Relaxed structures: MoO3

Sheets with different numbers of (100) layers were taken from layered MoO3, stacked as in the bulk. Each sheet stands free in vacuum, and its atoms and in-plane lattice relaxed.

A sheet of MoO3 (Pnma), 1 layer, relaxed in rev-vdW-DF2 (VASP):
8
Lattice="3.6886 0 0 0 3.8757 0 0 0 19.2681" pbc="T T F"
O 0.922 0.122 6.473
Mo 0.922 0.255 8.149
O 0.922 2.011 8.392
O 2.766 3.864 8.693
O 0.922 0.012 10.575
O 2.766 1.865 10.876
Mo 2.766 3.621 11.119
O 2.766 3.754 12.795

A sheet of MoO3 (Pnma), 2 layers, relaxed in rev-vdW-DF2 (VASP):
16
Lattice="3.6936 0 0 0 3.8853 0 0 0 26.338" pbc="T T F"
O 0.923 0.123 6.419
Mo 0.923 0.262 8.095
O 0.923 2.016 8.332
O 2.77 3.876 8.636
O 0.923 0.01 10.508
O 2.77 1.87 10.809
Mo 2.77 3.622 11.047
O 2.77 3.762 12.724
O 0.923 1.82 13.614
Mo 0.923 1.68 15.291
O 0.923 3.813 15.529
O 2.77 1.953 15.83
O 0.923 1.933 17.702
O 2.77 0.074 18.006
Mo 2.77 2.204 18.243
O 2.77 2.065 19.919
